Monoclinic PbGe3O8 from first principles

This crystal was derived from SnGe3O8 (C2/m; itself made from GeO2 by substitution) by replacing Sn by Pb.

r2SCAN: meta-GGA DFT (VASP), gave the structure
G0W0@PBE: many-body GW (VASP), at the r2SCAN geometry
PBEsol: plane-wave DFT (VASP), relaxed for itself

Computing times, on virtual CPUs of a shared Intel Xeon server
Method | k-points | One run
r2SCAN (VASP) | 5×5×6 | not given
r2SCAN (GPAW) | 5×5×6 | 3 min on 8 CPUs
PBEsol (VASP) | 5×5×6 | not given
mBJ (VASP) | 5×5×6 | not given
HSE06@PBE (GPAW) | 3×3×3 | 2.8 min on 2 CPUs
G0W0@PBE (VASP) | 2×2×3 | not given
One run is the wall time to compute the 12-atom cell from scratch, at fixed geometry with those k-points, plus any analysis of its bands, orbitals and charges, which differs between methods.

The G0W0@PBE gap is rough, as its k-mesh is coarse. Spin-orbit coupling is left out of the properties listed below, though the crystal holds Pb.

{"space_group": "C2/m (No. 12)", "abc_angstrom": [8.993, 6.047, 4.592], "angles": [90, 91.31, 90], "sites": [["O", "8j", 0.3963, 0.2235, 0.2993], ["O", "4i", 0.1514, 0, 0.1467], ["O", "4i", 0.6572, 0, 0.2077], ["Ge", "4e", 0.25, 0.25, 0], ["Ge", "2d", 0, 0.5, 0.5], ["Pb", "2c", 0, 0, 0.5]]}

Ge has 6 O at 1.87 to 1.98 Å; Pb has 6 O at 2.12 to 2.14 Å.

Property | r2SCAN | G0W0@PBE | PBEsol
Band gap (eV) | 0.99 | 1.50 | 0.33
Formation energy (eV/atom) | −1.576 | n/a | −1.507
Volume per atom (Å³) | 10.40 | n/a | 10.48
Bulk modulus (GPa) | n/a | n/a | 197
Harmonic-mean electron mass (m_e) | 0.191 | n/a | 0.157
Harmonic-mean hole mass (m_e) | 1.45 | n/a | 1.50

In r2SCAN the gap is direct; the valence edge is mainly O p; the conduction edge is mainly Ge s, O s and Pb s. The hybrid HSE06@PBE in the program GPAW disagrees on the band gap, giving 2.08 eV. mBJ in the program VASP disagrees on the band gap, giving 1.90 eV.

At 0 K, PBEsol finds no imaginary vibration at the zone centre.